Relaxed structures from a DFT study of interstitial Ar in Y2O3 (Ia-3)

They can include metastable forms and reference structures, such as a clean host or a free molecule. Learned potentials proposed many of the starting structures, and made any amorphous part.

A periodic cell (ArO48Y32), relaxed in r2SCAN:
81
Lattice="0 0 -10.6087 0 10.6087 0 10.6087 0 0" pbc="T T T"
Y 5.32 10.598 -10.598
O 3.814 1.372 -9.572
O 6.767 3.89 -9.602
O 1.514 6.702 -9.591
O 9.155 9.208 -9.576
O 9.208 6.265 -9.264
O 9.575 1.485 -9.238
O 1.057 3.811 -9.237
O 6.346 6.763 -9.208
O 4.277 9.112 -9.231
O 1.421 9.605 -9.155
O 6.688 1.033 -9.113
O 3.932 4.257 -9.121
Y 0.102 8.023 -8.395
Y 5.287 2.626 -8.317
Y 3.016 0.003 -7.955
Y 7.526 5.21 -8.022
Y 2.316 5.314 -7.96
Y 8.335 0.002 -7.945
Y 0.011 2.637 -7.626
Y 5.307 7.944 -7.586
O 1.404 1.045 -6.795
O 9.212 4.144 -6.825
O 3.928 6.334 -6.802
Ar 9.163 6.756 -6.753
O 6.712 9.574 -6.764
O 4.269 1.492 -6.684
O 6.329 3.798 -6.704
O 1.163 6.822 -6.706
O 9.661 9.265 -6.716
O 9.118 1.382 -6.334
O 1.503 3.925 -6.336
O 6.653 6.713 -6.26
O 3.826 9.237 -6.344
Y 0.013 0.026 -5.3
Y 5.299 0.023 -5.303
Y 2.663 2.301 -5.301
Y 7.959 2.992 -5.315
Y 5.283 5.298 -5.297
Y 2.67 7.624 -5.301
Y 0.081 5.227 -5.229
Y 7.893 8.393 -5.207
O 6.797 1.378 -4.258
O 1.498 9.235 -4.254
O 3.791 3.914 -4.24
O 9.094 6.707 -4.144
O 1.069 1.518 -3.914
O 9.582 3.805 -3.926
O 4.263 6.795 -3.908
O 6.314 9.153 -3.89
O 3.933 1.042 -3.81
O 6.683 4.253 -3.811
O 1.384 6.335 -3.807
O 9.216 9.589 -3.798
Y 5.31 2.656 -2.996
Y 10.605 7.959 -2.992
Y 2.312 0 -2.657
Y 7.602 0.022 -2.628
Y 3.009 5.302 -2.646
Y 8.295 5.3 -2.638
Y 0.008 2.646 -2.302
Y 5.305 7.954 -2.294
O 9.234 1.04 -1.493
O 1.396 4.24 -1.519
O 6.681 6.344 -1.485
O 3.938 9.573 -1.497
O 6.347 1.496 -1.373
O 4.267 3.811 -1.377
O 9.584 6.802 -1.381
O 1.052 9.121 -1.379
O 1.498 1.376 -1.043
O 9.126 3.907 -1.043
O 3.819 6.685 -1.038
O 6.804 9.231 -1.035
Y 0.007 0.01 -0.023
Y 7.965 2.293 -0.003
Y 2.654 2.994 -0.001
Y 0.012 5.299 -0.027
Y 5.288 5.301 -0.011
Y 7.974 7.587 -0.004
Y 2.682 8.318 -0.024

A periodic cell (ArO48Y32, charge +2), relaxed in HSE06:
81
Lattice="0 0 -10.6087 0 10.6087 0 10.6087 0 0" pbc="T T T"
Y 8.004 2.28 -10.6
Y 2.594 2.912 -10.601
Y 10.596 5.195 -10.606
Y 0.028 10.603 -10.59
O 3.788 1.318 -9.569
O 6.806 3.978 -9.561
O 1.402 6.608 -9.576
O 9.139 9.219 -9.586
Ar 6.073 7.084 -9.41
O 9.58 1.461 -9.218
O 1.046 3.759 -9.221
O 3.954 4.231 -9.201
O 9.075 6.368 -9.207
O 6.705 1.084 -9.138
O 1.371 9.511 -9.149
O 3.887 8.537 -8.924
O 4.997 9.475 -8.806
Y 5.298 2.609 -8.291
Y 10.591 7.927 -8.302
Y 2.325 5.273 -7.973
Y 7.722 5.147 -7.876
Y 3.003 10.549 -7.941
Y 8.285 10.581 -7.948
Y 0.046 2.569 -7.605
Y 5.214 8.041 -7.122
O 1.411 0.974 -6.8
O 9.27 4.184 -6.806
O 4.268 1.462 -6.673
O 6.398 3.744 -6.673
O 3.907 6.278 -6.714
O 1.031 6.736 -6.701
O 9.573 9.082 -6.693
O 6.742 9.59 -6.635
O 1.52 3.871 -6.366
O 6.814 6.636 -6.446
O 9.145 1.331 -6.348
O 3.775 9.249 -6.143
Y 2.654 2.251 -5.308
Y 7.994 2.918 -5.287
Y 0.028 5.233 -5.32
Y 5.307 5.215 -5.289
Y 2.6 7.525 -5.259
Y 8.003 8.277 -5.281
Y 0.02 10.56 -5.317
Y 5.331 0.035 -5.231
O 3.833 3.867 -4.282
O 9.133 6.617 -4.292
O 6.826 1.352 -4.231
O 1.482 9.168 -4.247
O 1.059 1.423 -3.93
O 9.579 3.756 -3.941
O 4.277 6.732 -3.917
O 6.347 9.062 -3.9
O 3.936 1.002 -3.768
O 6.692 4.221 -3.8
O 1.384 6.275 -3.833
O 9.234 9.514 -3.818
Y 0.024 7.912 -3.072
Y 5.318 2.591 -3.044
Y 2.962 5.218 -2.697
Y 8.334 5.231 -2.686
Y 7.647 10.581 -2.66
Y 2.306 10.555 -2.649
Y 0.006 2.585 -2.325
Y 5.317 7.896 -2.288
O 9.236 1.005 -1.478
O 4.187 3.644 -1.451
O 1.364 4.198 -1.487
O 9.688 6.706 -1.463
O 6.383 1.514 -1.386
O 6.751 6.314 -1.421
O 0.99 9.063 -1.405
O 3.912 9.464 -1.384
O 1.489 1.321 -1.064
O 9.122 3.874 -1.069
O 3.831 6.538 -1.06
O 6.824 9.213 -1.061
Y 5.267 4.972 -0.253
Y 8.258 7.695 -0.262
Y 5.34 0.084 -0.089
Y 2.513 8.153 -0.095

A periodic cell (ArO48Y32, charge +1, net moment 1 μB), relaxed in HSE06:
81
Lattice="0 0 -10.6087 0 10.6087 0 10.6087 0 0" pbc="T T T"
O 3.942 1.422 -9.63
O 6.776 3.938 -9.576
O 9.111 9.222 -9.565
O 1.497 6.83 -9.522
Ar 1.393 1.253 -9.209
O 9.439 1.521 -9.243
O 1.011 3.955 -9.23
O 6.343 6.793 -9.234
O 4.285 9.127 -9.223
O 6.682 1.047 -9.125
O 3.903 4.284 -9.147
O 9.198 6.321 -9.135
O 1.42 9.258 -9.021
Y 5.31 2.656 -8.334
Y 10.476 7.874 -8.21
Y 8.285 0.032 -7.96
Y 7.582 5.294 -7.959
Y 2.298 5.302 -7.929
Y 3.171 10.54 -7.834
Y 10.523 2.725 -7.557
Y 5.334 7.93 -7.6
O 9.209 4.292 -6.778
O 3.922 6.344 -6.792
O 6.685 9.565 -6.795
O 1.451 0.935 -6.667
O 4.297 1.457 -6.699
O 6.342 3.818 -6.688
O 1.027 6.762 -6.664
O 9.534 9.132 -6.671
O 9.132 1.413 -6.352
O 1.467 3.893 -6.362
O 6.804 6.686 -6.354
O 3.876 9.192 -6.299
Y 0.006 0.005 -5.287
Y 5.346 0.001 -5.282
Y 2.648 2.284 -5.303
Y 7.937 3.015 -5.296
Y 0.001 5.299 -5.272
Y 5.302 5.302 -5.312
Y 2.649 7.601 -5.297
Y 7.955 8.306 -5.295
O 6.799 1.39 -4.269
O 3.815 3.932 -4.278
O 9.124 6.685 -4.266
O 1.487 9.216 -4.259
O 1.034 1.507 -3.94
O 9.549 3.823 -3.928
O 4.265 6.8 -3.93
O 6.357 9.121 -3.928
O 3.937 1.052 -3.829
O 6.681 4.268 -3.818
O 1.386 6.347 -3.816
O 9.225 9.553 -3.788
Y 5.305 2.662 -3.015
Y 10.607 7.95 -3.018
Y 2.319 0.018 -2.684
Y 7.592 0.004 -2.676
Y 3.014 5.316 -2.688
Y 8.295 5.315 -2.667
Y 0.02 2.673 -2.329
Y 5.324 7.961 -2.329
O 9.208 1.056 -1.531
O 1.393 4.298 -1.499
O 6.679 6.353 -1.498
O 3.949 9.568 -1.517
O 6.352 1.5 -1.407
O 4.277 3.846 -1.409
O 9.551 6.82 -1.388
O 1.046 9.124 -1.38
O 1.484 1.403 -1.176
O 9.128 3.95 -1.052
O 3.815 6.688 -1.057
O 6.825 9.229 -1.066
Y 10.421 10.516 -0.191
Y 2.702 3.078 -0.073
Y 2.739 8.315 -0.075
Y 5.337 0.025 -0.013
Y 7.926 2.341 -0.01
Y 5.311 5.319 -0.006
Y 10.575 5.314 -0.037
Y 7.932 7.601 -0.017

A periodic cell (ArO48Y32), relaxed in HSE06:
81
Lattice="0 0 -10.6087 0 10.6087 0 10.6087 0 0" pbc="T T T"
Y 2.654 8.297 -10.603
O 3.963 1.413 -9.658
O 6.788 3.932 -9.573
O 1.493 6.687 -9.583
O 9.113 9.23 -9.582
Ar 1.449 1.445 -9.166
O 9.448 1.516 -9.212
O 0.963 3.961 -9.208
O 3.902 4.27 -9.159
O 6.346 6.795 -9.232
O 4.282 9.107 -9.213
O 6.687 1.033 -9.121
O 9.21 6.352 -9.128
O 1.404 9.447 -9.097
Y 5.307 2.64 -8.338
Y 10.606 7.944 -8.298
Y 8.297 0.011 -7.96
Y 2.278 5.308 -7.976
Y 7.596 5.309 -7.965
Y 3.09 10.511 -7.891
Y 5.326 7.933 -7.599
Y 10.513 2.719 -7.525
O 9.194 4.296 -6.765
O 3.925 6.34 -6.801
O 6.684 9.56 -6.794
O 1.41 0.958 -6.652
O 4.268 1.454 -6.713
O 6.339 3.812 -6.689
O 1.042 6.787 -6.682
O 9.554 9.119 -6.686
O 9.106 1.403 -6.332
O 1.454 3.902 -6.347
O 6.797 6.679 -6.349
O 3.849 9.193 -6.316
Y 2.638 2.278 -5.308
Y 7.931 3.016 -5.287
Y 5.294 5.294 -5.32
Y 10.605 5.317 -5.288
Y 2.649 7.596 -5.304
Y 7.961 8.303 -5.309
Y 5.327 10.606 -5.298
Y 10.606 10.602 -5.285
O 6.793 1.382 -4.268
O 3.811 3.925 -4.275
O 9.119 6.684 -4.264
O 1.487 9.211 -4.261
O 1.032 1.494 -3.927
O 9.56 3.821 -3.931
O 4.265 6.798 -3.935
O 6.349 9.119 -3.931
O 3.931 1.042 -3.828
O 6.678 4.265 -3.817
O 1.382 6.346 -3.821
O 9.218 9.544 -3.795
Y 5.309 2.65 -3.017
Y 10.606 7.951 -3.01
Y 3.016 5.327 -2.681
Y 8.302 5.306 -2.654
Y 2.317 10.607 -2.669
Y 7.604 10.605 -2.662
Y 0.011 2.654 -2.316
Y 5.304 7.961 -2.31
O 9.229 1.032 -1.501
O 1.401 4.283 -1.51
O 6.683 6.35 -1.495
O 3.928 9.555 -1.495
O 6.353 1.488 -1.405
O 4.297 3.851 -1.421
O 9.544 6.818 -1.396
O 1.031 9.114 -1.384
O 1.514 1.403 -1.166
O 9.119 3.929 -1.061
O 3.821 6.684 -1.053
O 6.818 9.219 -1.07
Y 2.72 3.091 -0.102
Y 10.531 10.532 -0.083
Y 7.943 2.318 -0.01
Y 5.316 5.327 -0.008
Y 10.603 5.33 -0.009
Y 7.951 7.605 -0.01
Y 5.328 10.607 -0.012

A periodic cell (ArO48Y32, charge -1, net moment 1 μB), relaxed in HSE06:
81
Lattice="0 0 -10.6087 0 10.6087 0 10.6087 0 0" pbc="T T T"
Y 5.26 5.299 -10.59
O 3.81 1.378 -9.585
O 6.759 3.894 -9.577
O 1.539 6.694 -9.644
O 9.153 9.201 -9.629
O 9.563 1.493 -9.255
O 1.034 3.816 -9.251
O 9.203 6.247 -9.266
O 1.463 9.634 -9.259
O 6.332 6.777 -9.188
O 4.275 9.12 -9.24
O 6.688 1.022 -9.113
O 3.904 4.236 -9.109
Y 0.158 8.054 -8.479
Y 5.29 2.631 -8.32
Y 2.983 0.027 -7.972
Y 7.53 5.24 -7.994
Y 2.296 5.321 -7.972
Y 8.368 10.585 -7.936
Y 10.59 2.668 -7.629
Y 5.285 7.952 -7.588
O 10.034 9.486 -6.994
O 1.402 1.126 -6.813
O 9.197 4.247 -6.814
O 3.885 6.36 -6.8
Ar 9.037 7.126 -6.827
O 4.241 1.518 -6.71
O 6.316 3.803 -6.696
O 1.103 6.813 -6.75
O 6.757 9.503 -6.698
O 1.472 3.952 -6.36
O 3.806 9.262 -6.37
O 9.082 1.422 -6.348
O 6.603 6.654 -6.31
Y 10.582 0.039 -5.326
Y 5.293 0.069 -5.337
Y 2.631 2.332 -5.318
Y 7.93 3.017 -5.313
Y 0.009 5.289 -5.297
Y 5.265 5.327 -5.252
Y 2.621 7.639 -5.33
Y 7.6 8.167 -4.928
O 6.776 1.411 -4.261
O 1.453 9.253 -4.267
O 3.764 3.931 -4.227
O 9.148 6.667 -4.218
O 1.05 1.531 -3.934
O 9.549 3.827 -3.948
O 4.166 6.813 -3.92
O 9.114 9.53 -3.87
O 3.903 1.075 -3.846
O 6.645 4.212 -3.803
O 1.353 6.358 -3.836
O 6.133 9.309 -3.826
Y 5.271 2.659 -2.991
Y 10.571 7.967 -3.028
Y 2.306 0.011 -2.685
Y 2.963 5.316 -2.658
Y 8.224 5.355 -2.683
Y 7.56 0.039 -2.64
Y 10.587 2.675 -2.335
Y 5.341 7.886 -2.316
O 9.213 1.056 -1.524
O 1.368 4.244 -1.525
O 3.923 9.586 -1.506
O 6.332 1.501 -1.372
O 4.232 3.816 -1.37
O 6.667 6.277 -1.368
O 9.559 6.804 -1.412
O 1.036 9.131 -1.424
O 1.479 1.391 -1.075
O 9.098 3.914 -1.067
O 3.817 6.677 -1.06
O 6.794 9.215 -1.042
Y 10.601 0.023 -0.061
Y 2.698 8.338 -0.075
Y 7.952 2.307 -0.005
Y 2.632 2.994 -0.009
Y 10.587 5.298 -0.049
Y 7.96 7.569 -0.006
Y 5.312 10.589 -0.001

A periodic cell (ArO48Y32, charge -2), relaxed in HSE06:
81
Lattice="0 0 -10.6087 0 10.6087 0 10.6087 0 0" pbc="T T T"
Y 5.253 5.293 -10.572
O 3.809 1.379 -9.577
O 6.755 3.886 -9.561
O 1.55 6.691 -9.649
O 9.156 9.197 -9.632
O 9.565 1.492 -9.256
O 9.206 6.245 -9.266
O 1.471 9.636 -9.275
O 1.034 3.816 -9.249
O 6.325 6.779 -9.186
O 4.268 9.119 -9.243
O 6.69 1.021 -9.11
O 3.9 4.223 -9.091
Y 0.172 8.052 -8.493
Y 5.296 2.632 -8.303
Y 2.978 0.029 -7.971
Y 7.528 5.246 -7.983
Y 2.306 5.324 -7.963
Y 8.369 10.578 -7.935
Y 10.592 2.67 -7.63
Y 5.281 7.954 -7.593
O 10.084 9.516 -7.026
O 1.407 1.139 -6.813
O 9.203 4.25 -6.817
O 3.883 6.375 -6.789
O 1.095 6.812 -6.759
Ar 9.023 7.181 -6.849
O 4.237 1.519 -6.708
O 6.331 3.802 -6.683
O 6.734 9.518 -6.725
O 9.082 1.421 -6.354
O 1.479 3.955 -6.366
O 6.61 6.651 -6.362
O 3.792 9.267 -6.373
Y 10.58 0.041 -5.327
Y 5.299 0.061 -5.341
Y 2.642 2.347 -5.317
Y 7.927 3.009 -5.308
Y 0.009 5.29 -5.3
Y 2.614 7.638 -5.33
Y 5.323 5.39 -5.173
Y 7.588 8.124 -4.897
O 6.78 1.396 -4.266
O 9.2 6.677 -4.261
O 1.448 9.258 -4.269
O 3.773 3.939 -4.211
O 9.549 3.83 -3.957
O 3.895 1.078 -3.854
O 1.046 1.541 -3.939
O 4.104 6.828 -3.905
O 9.117 9.536 -3.874
O 6.654 4.151 -3.785
O 1.346 6.35 -3.834
O 6.113 9.334 -3.823
Y 5.267 2.647 -2.986
Y 10.564 7.968 -3.034
Y 2.304 0.016 -2.686
Y 2.954 5.315 -2.654
Y 8.171 5.423 -2.733
Y 7.553 0.017 -2.643
Y 5.405 7.828 -2.352
Y 10.568 2.687 -2.336
O 9.209 1.05 -1.526
O 1.363 4.238 -1.522
O 3.908 9.622 -1.499
O 6.332 1.49 -1.37
O 4.225 3.803 -1.358
O 9.566 6.8 -1.419
O 1.034 9.133 -1.429
O 6.679 6.227 -1.298
O 1.471 1.394 -1.074
O 3.823 6.663 -1.055
O 9.104 3.9 -1.045
O 6.785 9.204 -1.025
Y 10.598 0.022 -0.067
Y 10.574 5.29 -0.059
Y 2.713 8.339 -0.096
Y 7.949 2.308 -0.007
Y 2.628 2.988 -0.004
Y 7.959 7.558 -0.009
Y 5.308 10.581 -0.006

A periodic cell (ArO48Y32, charge +2), relaxed in DD-RSH-CAM:
81
Lattice="0 0 -10.6087 0 10.6087 0 10.6087 0 0" pbc="T T T"
Y 8.007 2.277 -10.599
Y 2.595 2.912 -10.6
Y 0.026 10.6 -10.593
O 3.797 1.321 -9.566
O 6.796 3.977 -9.555
O 1.401 6.608 -9.572
O 9.15 9.213 -9.585
Ar 6.067 7.096 -9.419
O 9.58 1.453 -9.214
O 1.05 3.762 -9.217
O 3.947 4.219 -9.202
O 9.077 6.368 -9.208
O 1.373 9.512 -9.156
O 6.711 1.083 -9.139
O 3.884 8.553 -8.925
O 4.964 9.471 -8.817
Y 5.302 2.606 -8.291
Y 10.595 7.925 -8.305
Y 2.321 5.271 -7.969
Y 7.724 5.144 -7.871
Y 3.007 10.553 -7.938
Y 8.293 10.585 -7.946
Y 0.044 2.571 -7.602
Y 5.207 8.048 -7.132
O 1.414 0.98 -6.798
O 9.267 4.183 -6.798
O 4.26 1.461 -6.676
O 6.403 3.746 -6.675
O 3.901 6.282 -6.705
O 1.032 6.726 -6.702
O 9.572 9.089 -6.702
O 6.741 9.587 -6.637
O 9.15 1.332 -6.351
O 1.512 3.869 -6.366
O 6.804 6.637 -6.449
O 3.777 9.248 -6.142
Y 2.654 2.252 -5.306
Y 7.991 2.916 -5.286
Y 0.026 5.234 -5.312
Y 5.304 5.21 -5.288
Y 2.599 7.526 -5.257
Y 8.004 8.283 -5.285
Y 0.02 10.561 -5.315
Y 5.331 0.034 -5.231
O 3.833 3.866 -4.277
O 9.134 6.623 -4.287
O 6.823 1.351 -4.23
O 1.478 9.167 -4.247
O 1.064 1.417 -3.926
O 9.572 3.757 -3.938
O 4.273 6.723 -3.912
O 6.353 9.068 -3.894
O 3.933 1.007 -3.774
O 6.698 4.216 -3.804
O 1.387 6.279 -3.835
O 9.232 9.511 -3.825
Y 0.026 7.913 -3.072
Y 5.319 2.589 -3.047
Y 2.961 5.221 -2.695
Y 8.337 5.229 -2.687
Y 2.307 10.554 -2.651
Y 7.649 10.581 -2.661
Y 0.005 2.587 -2.326
Y 5.312 7.898 -2.287
O 9.234 1.012 -1.475
O 4.19 3.646 -1.456
O 1.369 4.19 -1.482
O 9.683 6.71 -1.465
O 6.389 1.507 -1.391
O 6.749 6.316 -1.423
O 1.002 9.066 -1.409
O 3.916 9.463 -1.374
O 1.486 1.322 -1.067
O 9.128 3.871 -1.069
O 3.833 6.538 -1.064
O 6.83 9.208 -1.067
Y 8.26 7.691 -0.26
Y 5.255 4.973 -0.249
Y 5.351 0.085 -0.087
Y 2.513 8.152 -0.09
Y 10.604 5.194 -0.002

A periodic cell (ArO48Y32, charge +1, net moment 1 μB), relaxed in DD-RSH-CAM:
81
Lattice="0 0 -10.6087 0 10.6087 0 10.6087 0 0" pbc="T T T"
Y 7.936 2.317 -10.602
Y 10.603 5.328 -10.597
Y 2.645 8.293 -10.591
O 3.955 1.472 -9.676
O 6.793 3.934 -9.56
O 1.482 6.683 -9.567
O 9.072 9.195 -9.548
Ar 1.406 1.392 -9.38
O 9.434 1.468 -9.213
O 1.002 3.952 -9.191
O 6.352 6.798 -9.222
O 4.249 9.14 -9.205
O 6.678 1.039 -9.117
O 3.932 4.316 -9.143
O 9.21 6.343 -9.13
O 1.352 9.433 -9.108
Y 5.321 2.646 -8.325
Y 10.596 7.922 -8.271
Y 7.598 5.31 -7.952
Y 8.279 0.019 -7.928
Y 2.282 5.318 -7.949
Y 3.053 10.531 -7.886
Y 5.319 7.943 -7.6
Y 10.544 2.702 -7.54
O 9.204 4.272 -6.768
O 3.926 6.351 -6.785
O 6.681 9.553 -6.781
O 1.39 1.007 -6.682
O 4.246 1.457 -6.723
O 6.347 3.821 -6.685
O 1.04 6.767 -6.679
O 9.555 9.137 -6.671
O 6.787 6.688 -6.35
O 9.122 1.406 -6.324
O 1.451 3.899 -6.333
O 3.835 9.206 -6.33
Y 5.334 0.005 -5.314
Y 2.653 2.287 -5.294
Y 7.925 3.017 -5.298
Y 5.304 5.298 -5.313
Y 10.604 5.311 -5.295
Y 2.658 7.575 -5.319
Y 7.952 8.305 -5.304
Y 10.592 10.605 -5.29
O 6.788 1.391 -4.266
O 3.826 3.917 -4.265
O 9.124 6.685 -4.26
O 1.478 9.185 -4.297
O 3.945 1.024 -3.852
O 9.549 3.825 -3.92
O 4.257 6.791 -3.925
O 6.351 9.135 -3.925
O 1.086 1.467 -3.806
O 6.685 4.26 -3.819
O 1.381 6.341 -3.826
O 9.222 9.548 -3.802
Y 5.312 2.65 -3.014
Y 10.595 7.937 -3.018
Y 2.388 10.469 -2.777
Y 7.597 0 -2.668
Y 3.017 5.325 -2.683
Y 8.283 5.329 -2.658
Y 10.534 2.726 -2.343
Y 5.311 7.961 -2.309
O 9.257 1.043 -1.489
O 1.399 4.237 -1.493
O 6.69 6.366 -1.488
O 3.929 9.537 -1.488
O 6.367 1.483 -1.403
O 4.32 3.888 -1.415
O 9.549 6.816 -1.39
O 1.036 9.146 -1.399
O 1.654 1.417 -1.261
O 9.11 3.939 -1.068
O 6.817 9.225 -1.064
O 3.825 6.687 -1.05
Y 10.394 10.402 -0.069
Y 5.319 0.015 -0.005
Y 2.803 3.211 -0.035
Y 5.346 5.352 -0.004
Y 7.937 7.586 -0.003

A periodic cell (ArO48Y32), relaxed in DD-RSH-CAM:
81
Lattice="0 0 -10.6087 0 10.6087 0 10.6087 0 0" pbc="T T T"
Y 2.652 8.298 -10.603
O 3.969 1.415 -9.653
O 6.782 3.929 -9.57
O 1.484 6.69 -9.579
O 9.123 9.228 -9.582
Ar 1.45 1.446 -9.165
O 9.446 1.509 -9.21
O 0.968 3.967 -9.206
O 3.899 4.268 -9.168
O 6.349 6.786 -9.229
O 4.277 9.116 -9.208
O 6.691 1.036 -9.13
O 9.207 6.356 -9.136
O 1.406 9.445 -9.105
Y 5.308 2.639 -8.342
Y 10.607 7.945 -8.302
Y 8.298 0.012 -7.962
Y 2.275 5.309 -7.976
Y 7.595 5.309 -7.964
Y 3.09 10.512 -7.89
Y 5.326 7.933 -7.597
Y 10.514 2.72 -7.525
O 9.191 4.29 -6.76
O 3.922 6.344 -6.792
O 6.687 9.557 -6.785
O 4.266 1.445 -6.717
O 6.343 3.821 -6.692
O 1.045 6.781 -6.686
O 9.55 9.127 -6.69
O 1.412 0.963 -6.646
O 6.789 6.683 -6.353
O 9.115 1.407 -6.337
O 1.444 3.899 -6.349
O 3.855 9.191 -6.322
Y 2.638 2.275 -5.307
Y 7.931 3.018 -5.287
Y 5.295 5.295 -5.319
Y 10.603 5.318 -5.289
Y 2.649 7.596 -5.305
Y 7.961 8.306 -5.31
Y 0 10.603 -5.288
Y 5.325 10.604 -5.297
O 6.785 1.385 -4.265
O 3.82 3.922 -4.271
O 9.127 6.688 -4.261
O 1.48 9.208 -4.256
O 1.035 1.485 -3.925
O 9.557 3.829 -3.927
O 4.261 6.79 -3.932
O 6.352 9.127 -3.927
O 3.928 1.045 -3.834
O 6.682 4.261 -3.824
O 1.385 6.349 -3.829
O 9.216 9.542 -3.805
Y 5.308 2.65 -3.018
Y 10.605 7.952 -3.011
Y 2.312 -0.001 -2.668
Y 3.018 5.327 -2.681
Y 8.304 5.305 -2.653
Y 7.602 10.604 -2.662
Y 0.012 2.652 -2.315
Y 5.304 7.962 -2.307
O 9.227 1.031 -1.491
O 1.406 4.279 -1.502
O 6.687 6.354 -1.487
O 3.923 9.552 -1.486
O 6.357 1.48 -1.408
O 4.292 3.857 -1.423
O 9.542 6.809 -1.399
O 1.031 9.123 -1.386
O 1.507 1.405 -1.167
O 9.128 3.925 -1.064
O 3.829 6.687 -1.056
O 6.808 9.216 -1.072
Y 2.722 3.091 -0.101
Y 10.532 10.534 -0.082
Y 5.326 0.002 -0.012
Y 7.945 2.314 -0.008
Y 5.317 5.325 -0.01
Y 10.604 5.327 -0.006
Y 7.951 7.603 -0.01

A periodic cell (ArO48Y32, charge -1, net moment 1 μB), relaxed in DD-RSH-CAM:
81
Lattice="0 0 -10.6087 0 10.6087 0 10.6087 0 0" pbc="T T T"
Y 5.263 5.299 -10.594
O 3.815 1.385 -9.58
O 6.752 3.891 -9.573
O 1.528 6.702 -9.636
O 9.161 9.198 -9.628
O 9.561 1.49 -9.252
O 9.198 6.253 -9.272
O 1.464 9.63 -9.261
O 1.038 3.825 -9.246
O 6.335 6.768 -9.185
O 4.273 9.129 -9.238
O 6.688 1.029 -9.124
O 3.902 4.236 -9.117
Y 0.157 8.06 -8.475
Y 5.288 2.633 -8.321
Y 2.99 0.026 -7.972
Y 7.528 5.239 -7.995
Y 2.293 5.323 -7.97
Y 8.371 10.591 -7.938
Y 10.592 2.669 -7.625
Y 5.284 7.95 -7.587
O 10.024 9.49 -6.997
O 1.408 1.129 -6.808
O 9.194 4.242 -6.807
O 3.883 6.362 -6.792
Ar 9.039 7.118 -6.828
O 4.241 1.509 -6.711
O 6.322 3.81 -6.7
O 1.105 6.806 -6.75
O 6.756 9.501 -6.692
O 9.094 1.424 -6.351
O 1.465 3.95 -6.361
O 3.811 9.256 -6.373
O 6.6 6.658 -6.315
Y 10.588 0.034 -5.333
Y 5.289 0.063 -5.331
Y 2.632 2.329 -5.318
Y 7.93 3.014 -5.314
Y 0.007 5.288 -5.297
Y 2.621 7.631 -5.329
Y 5.271 5.332 -5.25
Y 7.605 8.169 -4.932
O 6.767 1.411 -4.259
O 1.448 9.246 -4.264
O 3.774 3.93 -4.228
O 9.155 6.668 -4.216
O 3.898 1.077 -3.851
O 1.051 1.523 -3.933
O 9.546 3.832 -3.945
O 4.161 6.805 -3.916
O 9.114 9.526 -3.874
O 6.65 4.206 -3.81
O 1.354 6.357 -3.844
O 6.145 9.307 -3.828
Y 5.271 2.66 -2.997
Y 10.571 7.963 -3.028
Y 2.299 0.012 -2.685
Y 2.966 5.314 -2.659
Y 8.226 5.357 -2.685
Y 7.558 0.038 -2.64
Y 10.587 2.676 -2.332
Y 5.34 7.889 -2.316
O 9.21 1.059 -1.515
O 1.369 4.244 -1.517
O 3.916 9.585 -1.497
O 6.336 1.494 -1.377
O 4.229 3.823 -1.375
O 6.669 6.282 -1.362
O 9.554 6.796 -1.415
O 1.038 9.139 -1.426
O 1.472 1.397 -1.077
O 9.106 3.911 -1.069
O 3.823 6.681 -1.063
O 6.783 9.214 -1.044
Y 10.603 0.025 -0.06
Y 2.696 8.341 -0.073
Y 7.951 2.305 -0.005
Y 2.631 3 -0.01
Y 10.583 5.299 -0.045
Y 7.96 7.568 -0.007
Y 5.31 10.592 -0.002

A periodic cell (ArO48Y32, charge -2), relaxed in DD-RSH-CAM:
81
Lattice="0 0 -10.6087 0 10.6087 0 10.6087 0 0" pbc="T T T"
Y 5.256 5.294 -10.578
O 3.813 1.386 -9.573
O 6.748 3.884 -9.558
O 1.538 6.701 -9.64
O 9.164 9.196 -9.63
O 9.562 1.488 -9.253
O 9.201 6.252 -9.273
O 1.472 9.633 -9.275
O 1.038 3.824 -9.244
O 6.327 6.77 -9.183
O 4.267 9.129 -9.242
O 6.69 1.029 -9.12
O 3.897 4.226 -9.101
Y 0.171 8.059 -8.487
Y 5.294 2.635 -8.305
Y 2.986 0.028 -7.973
Y 7.525 5.244 -7.984
Y 2.303 5.326 -7.961
Y 8.371 10.584 -7.937
Y 10.594 2.671 -7.625
Y 5.282 7.951 -7.593
O 10.072 9.517 -7.027
O 1.413 1.141 -6.808
O 9.2 4.244 -6.811
O 3.88 6.379 -6.784
O 1.097 6.806 -6.758
Ar 9.026 7.17 -6.85
O 4.238 1.511 -6.71
O 6.34 3.806 -6.688
O 6.732 9.516 -6.72
O 9.095 1.422 -6.355
O 1.472 3.952 -6.367
O 6.607 6.653 -6.369
O 3.797 9.261 -6.377
Y 10.586 0.034 -5.333
Y 5.296 0.056 -5.336
Y 2.642 2.343 -5.317
Y 7.928 3.005 -5.308
Y 0.005 5.289 -5.299
Y 2.615 7.63 -5.33
Y 5.329 5.394 -5.173
Y 7.593 8.121 -4.898
O 6.771 1.396 -4.264
O 9.209 6.677 -4.258
O 1.444 9.252 -4.265
O 3.781 3.937 -4.21
O 9.546 3.835 -3.954
O 3.89 1.08 -3.859
O 1.047 1.533 -3.938
O 4.098 6.818 -3.904
O 9.117 9.53 -3.876
O 6.657 4.145 -3.794
O 1.348 6.349 -3.842
O 6.126 9.335 -3.826
Y 5.269 2.649 -2.993
Y 10.565 7.963 -3.033
Y 2.296 0.017 -2.685
Y 2.957 5.315 -2.656
Y 8.169 5.425 -2.735
Y 7.551 0.017 -2.644
Y 5.405 7.831 -2.358
Y 10.568 2.688 -2.332
O 9.207 1.052 -1.517
O 1.364 4.24 -1.514
O 3.898 9.624 -1.488
O 6.336 1.484 -1.377
O 4.222 3.81 -1.363
O 9.56 6.792 -1.421
O 1.036 9.141 -1.43
O 6.68 6.233 -1.292
O 1.464 1.4 -1.075
O 3.829 6.669 -1.06
O 9.114 3.894 -1.042
O 6.774 9.203 -1.029
Y 10.601 0.024 -0.065
Y 10.57 5.292 -0.055
Y 2.711 8.342 -0.092
Y 7.949 2.306 -0.007
Y 2.628 2.996 -0.005
Y 7.958 7.559 -0.01
Y 5.305 10.585 -0.008
